Relaxed structures: Co

In pure Co, one Co atom in 36 was replaced by Na, Ca or Sc. All runs used one cell of 36 atoms, in which the atoms and the lattice relaxed.

Na substituting for Co in Co (P63/mmc), 1 in 36, spin-polarized, relaxed in PBEsol:
{"group": "P-6m2", "cell": {"a": 7.406, "c": 7.996}, "sites": [["Co", "1b", 0, 0, 0.5], ["Co", "1c", "1/3", "2/3", 0], ["Co", "1d", "1/3", "2/3", 0.5], ["Co", "1e", "2/3", "1/3", 0], ["Co", "1f", "2/3", "1/3", 0.5], ["Co", "6l", 0.0021, 0.3429, 0], ["Co", "6m", 0.3352, 0.0013, 0.5], ["Co", "6n", 0.1122, 0.5561, 0.2514], ["Co", "6n", 0.1142, 0.2284, 0.2595], ["Co", "6n", 0.4431, 0.2215, 0.2476], ["Na", "1a", 0, 0, 0]]}

Na substituting for Co in Co (P63/mmc), 1 in 36, spin-polarized, relaxed in r2SCAN:
{"group": "P-6m2", "cell": {"a": 7.442, "c": 8.104}, "sites": [["Co", "1b", 0, 0, 0.5], ["Co", "1c", "1/3", "2/3", 0], ["Co", "1d", "1/3", "2/3", 0.5], ["Co", "1e", "2/3", "1/3", 0], ["Co", "1f", "2/3", "1/3", 0.5], ["Co", "6l", 0.0032, 0.345, 0], ["Co", "6m", 0.3357, 0.002, 0.5], ["Co", "6n", 0.1129, 0.5565, 0.2517], ["Co", "6n", 0.1143, 0.2286, 0.2611], ["Co", "6n", 0.4423, 0.2212, 0.2453], ["Na", "1a", 0, 0, 0]]}

Ca substituting for Co in Co (P63/mmc), 1 in 36, spin-polarized, relaxed in PBEsol:
{"group": "P-6m2", "cell": {"a": 7.436, "c": 8.035}, "sites": [["Ca", "1a", 0, 0, 0], ["Co", "1b", 0, 0, 0.5], ["Co", "1c", "1/3", "2/3", 0], ["Co", "1d", "1/3", "2/3", 0.5], ["Co", "1e", "2/3", "1/3", 0], ["Co", "1f", "2/3", "1/3", 0.5], ["Co", "6l", 0.0021, 0.3467, 0], ["Co", "6m", 0.3377, 0.0027, 0.5], ["Co", "6n", 0.1123, 0.5561, 0.2514], ["Co", "6n", 0.1162, 0.2324, 0.2652], ["Co", "6n", 0.4419, 0.221, 0.2469]]}

Ca substituting for Co in Co (P63/mmc), 1 in 36, spin-polarized, relaxed in r2SCAN:
{"group": "P-6m2", "cell": {"a": 7.489, "c": 8.159}, "sites": [["Ca", "1a", 0, 0, 0], ["Co", "1b", 0, 0, 0.5], ["Co", "1c", "1/3", "2/3", 0], ["Co", "1d", "1/3", "2/3", 0.5], ["Co", "1e", "2/3", "1/3", 0], ["Co", "1f", "2/3", "1/3", 0.5], ["Co", "6l", 0.0038, 0.3497, 0], ["Co", "6m", 0.3388, 0.0044, 0.5], ["Co", "6n", 0.1134, 0.5567, 0.2508], ["Co", "6n", 0.1171, 0.2341, 0.2695], ["Co", "6n", 0.4402, 0.2201, 0.243]]}

Sc substituting for Co in Co (P63/mmc), 1 in 36, spin-polarized, relaxed in PBEsol:
{"group": "P-6m2", "cell": {"a": 7.414, "c": 8.0}, "sites": [["Co", "1b", 0, 0, 0.5], ["Co", "1c", "1/3", "2/3", 0], ["Co", "1d", "1/3", "2/3", 0.5], ["Co", "1e", "2/3", "1/3", 0], ["Co", "1f", "2/3", "1/3", 0.5], ["Co", "6l", 0.0014, 0.3425, 0], ["Co", "6m", 0.3366, 0.0018, 0.5], ["Co", "6n", 0.1118, 0.5559, 0.2508], ["Co", "6n", 0.1147, 0.2294, 0.2607], ["Co", "6n", 0.4422, 0.2211, 0.2478], ["Sc", "1a", 0, 0, 0]]}

Sc substituting for Co in Co (P63/mmc), 1 in 36, spin-polarized, relaxed in r2SCAN:
{"group": "P-6m2", "cell": {"a": 7.458, "c": 8.121}, "sites": [["Co", "1b", 0, 0, 0.5], ["Co", "1c", "1/3", "2/3", 0], ["Co", "1d", "1/3", "2/3", 0.5], ["Co", "1e", "2/3", "1/3", 0], ["Co", "1f", "2/3", "1/3", 0.5], ["Co", "6l", 0.0022, 0.3445, 0], ["Co", "6m", 0.3374, 0.0029, 0.5], ["Co", "6n", 0.1129, 0.5564, 0.2504], ["Co", "6n", 0.1154, 0.2309, 0.2644], ["Co", "6n", 0.4411, 0.2205, 0.2454], ["Sc", "1a", 0, 0, 0]]}
